Relaxed structures: Li2AgAuPd2O4

Biaxial strain was applied to Li2AgAuPd2O4 in the (100) plane. Positive strain is tensile. Indices refer to the conventional cell of the ordered crystal (Pmm2). The atoms and the rest of the lattice relaxed, so that the only stress is the imposed one.

Li2AgAuPd2O4 (Pmm2), relaxed in PBE (VASP):
{"group": "Pmm2", "cell": {"a": 3.006, "b": 4.442, "c": 19.251}, "sites": [["Ag", "1a", 0, 0, 0.6815], ["Ag", "1d", 0.5, 0.5, 0.929], ["Au", "1a", 0, 0, 0.1858], ["Au", "1d", 0.5, 0.5, 0.4381], ["Li", "1a", 0, 0, 0.3438], ["Li", "1a", 0, 0, 0.8436], ["Li", "1d", 0.5, 0.5, 0.0929], ["Li", "1d", 0.5, 0.5, 0.5946], ["O", "1b", 0, 0.5, 0.1657], ["O", "1b", 0, 0.5, 0.3146], ["O", "1b", 0, 0.5, 0.665], ["O", "1b", 0, 0.5, 0.8126], ["O", "1c", 0.5, 0, 0.0603], ["O", "1c", 0.5, 0, 0.4178], ["O", "1c", 0.5, 0, 0.5668], ["O", "1c", 0.5, 0, 0.9128], ["Pd", "1a", 0, 0, 0.4968], ["Pd", "1a", 0, 0, 0.9907], ["Pd", "1d", 0.5, 0.5, 0.2448], ["Pd", "1d", 0.5, 0.5, 0.7427]]}

Li2AgAuPd2O4 (Pmm2), -1% biaxial strain in the (100) plane, relaxed in PBE (VASP):
{"group": "Pmm2", "cell": {"a": 3.025, "b": 4.398, "c": 19.059}, "sites": [["Ag", "1a", 0, 0, 0.6816], ["Ag", "1d", 0.5, 0.5, 0.929], ["Au", "1a", 0, 0, 0.1853], ["Au", "1d", 0.5, 0.5, 0.4377], ["Li", "1a", 0, 0, 0.3429], ["Li", "1a", 0, 0, 0.8428], ["Li", "1d", 0.5, 0.5, 0.092], ["Li", "1d", 0.5, 0.5, 0.5939], ["O", "1b", 0, 0.5, 0.1655], ["O", "1b", 0, 0.5, 0.3152], ["O", "1b", 0, 0.5, 0.6652], ["O", "1b", 0, 0.5, 0.8133], ["O", "1c", 0.5, 0, 0.0609], ["O", "1c", 0.5, 0, 0.4178], ["O", "1c", 0.5, 0, 0.5676], ["O", "1c", 0.5, 0, 0.9128], ["Pd", "1a", 0, 0, 0.4972], ["Pd", "1a", 0, 0, 0.9909], ["Pd", "1d", 0.5, 0.5, 0.2451], ["Pd", "1d", 0.5, 0.5, 0.7431]]}

Li2AgAuPd2O4 (Pmm2), +1% biaxial strain in the (100) plane, relaxed in PBE (VASP):
{"group": "Pmm2", "cell": {"a": 2.988, "b": 4.487, "c": 19.444}, "sites": [["Ag", "1a", 0, 0, 0.6813], ["Ag", "1d", 0.5, 0.5, 0.9289], ["Au", "1a", 0, 0, 0.1862], ["Au", "1d", 0.5, 0.5, 0.4385], ["Li", "1a", 0, 0, 0.3447], ["Li", "1a", 0, 0, 0.8444], ["Li", "1d", 0.5, 0.5, 0.0939], ["Li", "1d", 0.5, 0.5, 0.5954], ["O", "1b", 0, 0.5, 0.1659], ["O", "1b", 0, 0.5, 0.3139], ["O", "1b", 0, 0.5, 0.6649], ["O", "1b", 0, 0.5, 0.8119], ["O", "1c", 0.5, 0, 0.0597], ["O", "1c", 0.5, 0, 0.4178], ["O", "1c", 0.5, 0, 0.566], ["O", "1c", 0.5, 0, 0.9128], ["Pd", "1a", 0, 0, 0.4963], ["Pd", "1a", 0, 0, 0.9905], ["Pd", "1d", 0.5, 0.5, 0.2445], ["Pd", "1d", 0.5, 0.5, 0.7424]]}

Li2AgAuPd2O4 (Pmm2), +2% biaxial strain in the (100) plane, relaxed in PBE (VASP):
{"group": "Pmm2", "cell": {"a": 2.972, "b": 4.531, "c": 19.636}, "sites": [["Ag", "1a", 0, 0, 0.6813], ["Ag", "1d", 0.5, 0.5, 0.9289], ["Au", "1a", 0, 0, 0.1867], ["Au", "1d", 0.5, 0.5, 0.4389], ["Li", "1a", 0, 0, 0.3457], ["Li", "1a", 0, 0, 0.8453], ["Li", "1d", 0.5, 0.5, 0.0949], ["Li", "1d", 0.5, 0.5, 0.5962], ["O", "1b", 0, 0.5, 0.166], ["O", "1b", 0, 0.5, 0.3131], ["O", "1b", 0, 0.5, 0.6648], ["O", "1b", 0, 0.5, 0.8111], ["O", "1c", 0.5, 0, 0.059], ["O", "1c", 0.5, 0, 0.4179], ["O", "1c", 0.5, 0, 0.5652], ["O", "1c", 0.5, 0, 0.9128], ["Pd", "1a", 0, 0, 0.496], ["Pd", "1a", 0, 0, 0.9902], ["Pd", "1d", 0.5, 0.5, 0.2441], ["Pd", "1d", 0.5, 0.5, 0.742]]}

Li2AgAuPd2O4 (Pmm2), +2% biaxial strain in the (100) plane, other dimensions held, relaxed in PBE (VASP):
{"group": "Pmm2", "cell": {"a": 3.006, "b": 4.531, "c": 19.636}, "sites": [["Ag", "1a", 0, 0, 0.6812], ["Ag", "1d", 0.5, 0.5, 0.9287], ["Au", "1a", 0, 0, 0.1865], ["Au", "1d", 0.5, 0.5, 0.4389], ["Li", "1a", 0, 0, 0.3461], ["Li", "1a", 0, 0, 0.8456], ["Li", "1d", 0.5, 0.5, 0.0951], ["Li", "1d", 0.5, 0.5, 0.5966], ["O", "1b", 0, 0.5, 0.1665], ["O", "1b", 0, 0.5, 0.3125], ["O", "1b", 0, 0.5, 0.6653], ["O", "1b", 0, 0.5, 0.8105], ["O", "1c", 0.5, 0, 0.0582], ["O", "1c", 0.5, 0, 0.4186], ["O", "1c", 0.5, 0, 0.5648], ["O", "1c", 0.5, 0, 0.9132], ["Pd", "1a", 0, 0, 0.496], ["Pd", "1a", 0, 0, 0.9899], ["Pd", "1d", 0.5, 0.5, 0.244], ["Pd", "1d", 0.5, 0.5, 0.7419]]}
